Relaxed structures: AgCu2MnSe4

In AgCu2MnSe4, one Mn atom in 4 was replaced by Ni, Pt or Pb. All runs used one cell of 32 atoms, in which the atoms and the lattice relaxed.

AgCu2MnSe4 (I-42m), spin-polarized, relaxed in r2SCAN:
{"group": "I-42m", "cell": {"a": 5.653, "c": 11.158}, "sites": [["Ag", "2a", 0, 0, 0], ["Cu", "4d", 0, 0.5, 0.25], ["Mn", "2b", 0, 0, 0.5], ["Se", "8i", 0.2331, 0.2331, 0.6351]]}

Ni substituting for Mn in AgCu2MnSe4 (I-42m), 1 in 4, spin-polarized, relaxed in r2SCAN:
{"group": "I-4m2", "cell": {"a": 7.983, "c": 22.095}, "sites": [["Ag", "4e", 0, 0, 0.2475], ["Ag", "4f", 0, 0.5, 0.503], ["Cu", "16j", 0.2473, 0.2479, 0.6234], ["Mn", "2a", 0, 0, 0], ["Mn", "2c", 0, 0.5, 0.25], ["Mn", "2d", 0, 0.5, 0.75], ["Ni", "2b", 0, 0, 0.5], ["Se", "8i", 0, 0.2231, 0.5647], ["Se", "8i", 0, 0.2366, 0.0669], ["Se", "8i", 0, 0.2637, 0.3175], ["Se", "8i", 0, 0.2677, 0.8205]]}

Ni substituting for Mn in AgCu2MnSe4 (I-42m), 1 in 4, spin-polarized, relaxed in PBEsol:
{"group": "I-4m2", "cell": {"a": 7.937, "c": 21.28}, "sites": [["Ag", "4e", 0, 0, 0.2504], ["Ag", "4f", 0, 0.5, 0.5032], ["Cu", "16j", 0.2483, 0.2501, 0.624], ["Mn", "2a", 0, 0, 0], ["Mn", "2c", 0, 0.5, 0.25], ["Mn", "2d", 0, 0.5, 0.75], ["Ni", "2b", 0, 0, 0.5], ["Se", "8i", 0, 0.2238, 0.5654], ["Se", "8i", 0, 0.2298, 0.0649], ["Se", "8i", 0, 0.27, 0.8169], ["Se", "8i", 0, 0.2721, 0.3165]]}

Pt substituting for Mn in AgCu2MnSe4 (I-42m), 1 in 4, spin-polarized, relaxed in r2SCAN:
{"group": "I-4m2", "cell": {"a": 7.995, "c": 22.307}, "sites": [["Ag", "4e", 0, 0, 0.2476], ["Ag", "4f", 0, 0.5, 0.5022], ["Cu", "16j", 0.2483, 0.2516, 0.125], ["Mn", "2a", 0, 0, 0], ["Mn", "2c", 0, 0.5, 0.25], ["Mn", "2d", 0, 0.5, 0.75], ["Pt", "2b", 0, 0, 0.5], ["Se", "8i", 0, 0.2319, 0.5685], ["Se", "8i", 0, 0.2369, 0.0668], ["Se", "8i", 0, 0.2634, 0.317], ["Se", "8i", 0, 0.2673, 0.8201]]}

Pt substituting for Mn in AgCu2MnSe4 (I-42m), 1 in 4, spin-polarized, relaxed in PBEsol:
{"group": "I-4m2", "cell": {"a": 7.951, "c": 21.522}, "sites": [["Ag", "4e", 0, 0, 0.2513], ["Ag", "4f", 0, 0.5, 0.5013], ["Cu", "16j", 0.2475, 0.249, 0.1257], ["Mn", "2a", 0, 0, 0], ["Mn", "2c", 0, 0.5, 0.25], ["Mn", "2d", 0, 0.5, 0.75], ["Pt", "2b", 0, 0, 0.5], ["Se", "8i", 0, 0.2299, 0.0653], ["Se", "8i", 0, 0.235, 0.5694], ["Se", "8i", 0, 0.2686, 0.816], ["Se", "8i", 0, 0.2724, 0.3161]]}

Pb substituting for Mn in AgCu2MnSe4 (I-42m), 1 in 4, spin-polarized, relaxed in r2SCAN:
{"group": "I-4m2", "cell": {"a": 8.028, "c": 22.731}, "sites": [["Ag", "4e", 0, 0, 0.2539], ["Ag", "4f", 0, 0.5, 0.0036], ["Cu", "16j", 0.2444, 0.2472, 0.1275], ["Mn", "2a", 0, 0, 0], ["Mn", "2c", 0, 0.5, 0.25], ["Mn", "2d", 0, 0.5, 0.75], ["Pb", "2b", 0, 0, 0.5], ["Se", "8i", 0, 0.2342, 0.0685], ["Se", "8i", 0, 0.2606, 0.5745], ["Se", "8i", 0, 0.2608, 0.8148], ["Se", "8i", 0, 0.2692, 0.3183]]}

Pb substituting for Mn in AgCu2MnSe4 (I-42m), 1 in 4, spin-polarized, relaxed in PBEsol:
{"group": "I-4m2", "cell": {"a": 7.974, "c": 21.916}, "sites": [["Ag", "4e", 0, 0, 0.2563], ["Ag", "4f", 0, 0.5, 0.0045], ["Cu", "16j", 0.2436, 0.2458, 0.1283], ["Mn", "2a", 0, 0, 0], ["Mn", "2c", 0, 0.5, 0.25], ["Mn", "2d", 0, 0.5, 0.75], ["Pb", "2b", 0, 0, 0.5], ["Se", "8i", 0, 0.227, 0.0671], ["Se", "8i", 0, 0.2625, 0.5757], ["Se", "8i", 0, 0.2654, 0.8108], ["Se", "8i", 0, 0.2778, 0.3164]]}
